Relaxed structures: Bi

A uniaxial stress strained pure Bi along [1-100]. Positive strain is tensile. The atoms and the rest of the lattice relaxed, so that the only stress is the imposed one.

Bi (R-3m), relaxed in HSE12s (our DFT code):
{"group": "R-3m", "cell": {"a": 4.515, "c": 12.224}, "sites": [["Bi", "6c", 0, 0, 0.2318]]}

Bi (R-3m), -1.5% uniaxial strain along [1-100], relaxed in r2SCAN (our DFT code):
{"group": "C2/m", "cell": {"a": 7.737, "b": 4.558, "c": 4.864, "beta": 121.39}, "sites": [["Bi", "4i", 0.2314, 0, 0.6945]]}

Bi (R-3m), -1.5% uniaxial strain along [1-100], relaxed in LDA (VASP):
{"group": "C2/m", "cell": {"a": 7.697, "b": 4.532, "c": 4.614, "beta": 123.27}, "sites": [["Bi", "4i", 0.2377, 0, 0.7125]]}

Bi (R-3m), -1.5% uniaxial strain along [1-100], relaxed in BEEF-vdW (VASP):
{"group": "C2/m", "cell": {"a": 7.874, "b": 4.636, "c": 4.968, "beta": 121.28}, "sites": [["Bi", "4i", 0.2312, 0, 0.6938]]}

Bi (R-3m), -1.5% uniaxial strain along [1-100], relaxed in r2SCAN+rVV10 (our DFT code):
{"group": "C2/m", "cell": {"a": 7.715, "b": 4.546, "c": 4.76, "beta": 122.1}, "sites": [["Bi", "4i", 0.2336, 0, 0.7008]]}

Bi (R-3m), -1.5% uniaxial strain along [1-100], relaxed in HSE06 (our DFT code):
{"group": "C2/m", "cell": {"a": 7.699, "b": 4.53, "c": 4.826, "beta": 121.49}, "sites": [["Bi", "4i", 0.2317, 0, 0.6956]]}

Bi (R-3m), -1.5% uniaxial strain along [1-100], relaxed in HSE12s (our DFT code):
{"group": "C2/m", "cell": {"a": 7.701, "b": 4.531, "c": 4.821, "beta": 121.55}, "sites": [["Bi", "4i", 0.2316, 0, 0.6952]]}

Bi (R-3m), +1.5% uniaxial strain along [1-100], relaxed in r2SCAN (our DFT code):
{"group": "C2/m", "cell": {"a": 7.972, "b": 4.514, "c": 4.903, "beta": 123.47}, "sites": [["Bi", "4i", 0.2321, 0, 0.6952]]}

Bi (R-3m), +1.5% uniaxial strain along [1-100], relaxed in LDA (VASP):
{"group": "C2/m", "cell": {"a": 7.932, "b": 4.492, "c": 4.664, "beta": 125.3}, "sites": [["Bi", "4i", 0.2388, 0, 0.7129]]}

Bi (R-3m), +1.5% uniaxial strain along [1-100], relaxed in BEEF-vdW (VASP):
{"group": "C2/m", "cell": {"a": 8.113, "b": 4.594, "c": 5.004, "beta": 123.32}, "sites": [["Bi", "4i", 0.2317, 0, 0.6943]]}

Bi (R-3m), +1.5% uniaxial strain along [1-100], relaxed in r2SCAN+rVV10 (our DFT code):
{"group": "C2/m", "cell": {"a": 7.95, "b": 4.5, "c": 4.803, "beta": 124.12}, "sites": [["Bi", "4i", 0.234, 0, 0.7013]]}

Bi (R-3m), +1.5% uniaxial strain along [1-100], relaxed in HSE06 (our DFT code):
{"group": "C2/m", "cell": {"a": 7.934, "b": 4.498, "c": 4.861, "beta": 123.6}, "sites": [["Bi", "4i", 0.2323, 0, 0.6959]]}

Bi (R-3m), +1.5% uniaxial strain along [1-100], relaxed in HSE12s (our DFT code):
{"group": "C2/m", "cell": {"a": 7.936, "b": 4.499, "c": 4.856, "beta": 123.65}, "sites": [["Bi", "4i", 0.2322, 0, 0.6956]]}

Bi (R-3m), +3% uniaxial strain along [1-100], relaxed in r2SCAN (our DFT code):
{"group": "C2/m", "cell": {"a": 8.095, "b": 4.491, "c": 4.998, "beta": 125.92}, "sites": [["Bi", "4i", 0.2402, 0, 0.6971]]}

Bi (R-3m), +3% uniaxial strain along [1-100], relaxed in BEEF-vdW (VASP):
{"group": "C2/m", "cell": {"a": 8.237, "b": 4.577, "c": 5.091, "beta": 125.61}, "sites": [["Bi", "4i", 0.2385, 0, 0.6957]]}

Bi (R-3m), +3% uniaxial strain along [1-100], relaxed in r2SCAN+rVV10 (our DFT code):
{"group": "C2/m", "cell": {"a": 8.072, "b": 4.486, "c": 4.886, "beta": 126.57}, "sites": [["Bi", "4i", 0.2448, 0, 0.7052]]}

Bi (R-3m), +3% uniaxial strain along [1-100], relaxed in HSE06 (our DFT code):
{"group": "C2/m", "cell": {"a": 8.049, "b": 4.48, "c": 4.885, "beta": 124.64}, "sites": [["Bi", "4i", 0.2329, 0, 0.696]]}

Bi (R-3m), +3% uniaxial strain along [1-100], relaxed in HSE12s (our DFT code):
{"group": "C2/m", "cell": {"a": 8.051, "b": 4.482, "c": 4.879, "beta": 124.67}, "sites": [["Bi", "4i", 0.2328, 0, 0.6956]]}

Bi (R-3m), +3% uniaxial strain along [1-100], other dimensions held, relaxed in r2SCAN (our DFT code):
{"group": "C2/m", "cell": {"a": 8.09, "b": 4.535, "c": 4.926, "beta": 123.19}, "sites": [["Bi", "4i", 0.2283, 0, 0.6916]]}

Bi (R-3m), +3% uniaxial strain along [1-100], other dimensions held, relaxed in LDA (VASP):
{"group": "C2/m", "cell": {"a": 8.049, "b": 4.512, "c": 4.678, "beta": 125.0}, "sites": [["Bi", "4i", 0.2335, 0, 0.7096]]}

Bi (R-3m), +3% uniaxial strain along [1-100], other dimensions held, relaxed in BEEF-vdW (VASP):
{"group": "C2/m", "cell": {"a": 8.233, "b": 4.615, "c": 5.028, "beta": 123.08}, "sites": [["Bi", "4i", 0.2283, 0, 0.6911]]}

Bi (R-3m), +3% uniaxial strain along [1-100], other dimensions held, relaxed in r2SCAN+rVV10 (our DFT code):
{"group": "C2/m", "cell": {"a": 8.067, "b": 4.522, "c": 4.823, "beta": 123.89}, "sites": [["Bi", "4i", 0.2305, 0, 0.698]]}

Bi (R-3m), +3% uniaxial strain along [1-100], other dimensions held, relaxed in HSE06 (our DFT code):
{"group": "C2/m", "cell": {"a": 8.051, "b": 4.513, "c": 4.886, "beta": 123.31}, "sites": [["Bi", "4i", 0.229, 0, 0.6927]]}

Bi (R-3m), +3% uniaxial strain along [1-100], other dimensions held, relaxed in HSE12s (our DFT code):
{"group": "C2/m", "cell": {"a": 8.053, "b": 4.514, "c": 4.881, "beta": 123.36}, "sites": [["Bi", "4i", 0.2289, 0, 0.6923]]}
